Relaxed structures: Ba3Dy2O5Cl2

In Ba3Dy2O5Cl2, one Dy atom in 4 was replaced by Sr, La or Hf. All runs used one cell of 24 atoms, in which the atoms and the lattice relaxed.

Ba3Dy2O5Cl2 (Fmmm), spin-polarized, relaxed in PBEsol:
{"group": "Fmmm", "cell": {"a": 6.189, "b": 6.19, "c": 24.728}, "sites": [["Ba", "4a", 0, 0, 0], ["Ba", "8i", 0, 0, 0.1627], ["Cl", "8i", 0, 0, 0.294], ["Dy", "8i", 0, 0, 0.414], ["O", "4b", 0, 0, 0.5], ["O", "16j", 0.25, 0.25, 0.0978]]}
